Ba4CaS5 (I4/mmm)

Ba4CaS5 was built from Ba4SrTe5 (I4/mmm) by replacing Sr by Ca, then replacing Te by S.

Structure relaxed by r2SCAN in our DFT code. Also run on that structure: the hybrid HSE06 (our DFT code). Relaxed separately: PBEsol (our DFT code).

Computing times, on virtual CPUs of a shared AMD EPYC server
Method | k-points | One run
r2SCAN (our DFT code) | 5×5×5 | 53 s on 1 CPU
PBEsol (our DFT code) | 5×5×5 | 35 s on 1 CPU
LMBJ (VASP) | 5×5×5 | not given
revM11 (VASP) | 3×3×3 | not given
HSE06 (our DFT code) | 3×3×3 | 60 s on 1 CPU
One run is the wall time to compute the 10-atom cell from scratch, at fixed geometry with those k-points, plus any analysis of its bands, orbitals and charges, which differs between methods.

The formation energy's elemental references include the S8 molecule.

data_Ba4CaS5
_symmetry_space_group_name_H-M 'I4/mmm'
_symmetry_Int_Tables_number 139
_cell_length_a 4.473
_cell_length_b 4.473
_cell_length_c 31.382
_cell_angle_alpha 90
_cell_angle_beta 90
_cell_angle_gamma 90
loop_
_atom_site_label
_atom_site_fract_x
_atom_site_fract_y
_atom_site_fract_z
Ca1 0 0 0
S1 0 0 0.5
S2 0 0 0.0928
S3 0 0 0.3003
Ba1 0 0 0.1981
Ba2 0 0 0.4037

Property | Method and value
Band gap (eV) | r2SCAN gives 2.49, HSE06 gives 3.05, PBEsol gives 1.95
Formation energy (eV/atom) | r2SCAN gives −2.399, PBEsol gives −2.123
Volume per atom (Å³) | r2SCAN gives 31.40, PBEsol gives 30.11
Bulk modulus (GPa) | PBEsol gives 48
Harmonic-mean electron mass (m_e) | r2SCAN gives 0.467, PBEsol gives 0.443

In r2SCAN the gap is nearly direct; the valence edge is mainly S p; the conduction edge is mainly Ba d. revM11 typically makes a semiconductor's gap 4.3 eV too wide. The hybrid revM11 in the program VASP disagrees on the band gap, giving 9.04 eV. r2SCAN+D4 in our DFT code has no result, as its dispersion term jumps near this geometry.

At 0 K, r2SCAN finds a vibration that is very soft or unstable, though PBEsol finds no imaginary vibration at the zone centre.